FeCo6Ni (Pm)

This crystal was modelled from RuCo6Ni (Pm; itself made from Co by substitution) by replacing Ru by Fe.

Structure relaxed by PBEsol in the program VASP. Relaxed separately: the machine-learned potential PET-OMat-S.

Computing times, on virtual CPUs of a shared server
Method | k-points | One run
PBEsol (VASP) | 8×14×5 | 2.4 min on 12 CPUs
PET-OMat-S | n/a | under 1 s on 1 CPU
One run is the wall time to compute the 8-atom cell from scratch, at fixed geometry with those k-points, plus any analysis of its bands, orbitals and charges, which differs between methods.

The density of states is a broadened average over interpolated bands, and can be 20% or more from the value at the Fermi level itself. The spins were started parallel, and another order may lie lower.

data_FeCo6Ni
_symmetry_space_group_name_H-M 'Pm'
_symmetry_Int_Tables_number 6
_cell_length_a 4.26
_cell_length_b 2.451
_cell_length_c 8.15
_cell_angle_alpha 90
_cell_angle_beta 99.94
_cell_angle_gamma 90
loop_
_atom_site_label
_atom_site_fract_x
_atom_site_fract_y
_atom_site_fract_z
Co1 0.9993 0 0.9985
Co2 0.7461 0.5 0.7513
Co3 0.5028 0 0.5
Co4 0.4999 0.5 0.9991
Co5 0.252 0 0.7532
Co6 0.7464 0 0.2482
Ni1 0.2501 0.5 0.2496
Fe1 0.0032 0.5 0.5001

Property | PBEsol | PET-OMat-S
Formation energy (eV/atom) | 0.020 | 0.012
Spin moment per atom (μB) | 1.59 | n/a
Volume per atom (Å³) | 10.48 | 10.96
Bulk modulus (GPa) | n/a | 174
Density of states at E_F (states/eV per atom) | 1.05 | n/a

It has no band gap in PBEsol, and the states at the Fermi level are mainly Co d.

At 0 K, PET-OMat-S finds no imaginary vibration in a supercell of 64 atoms.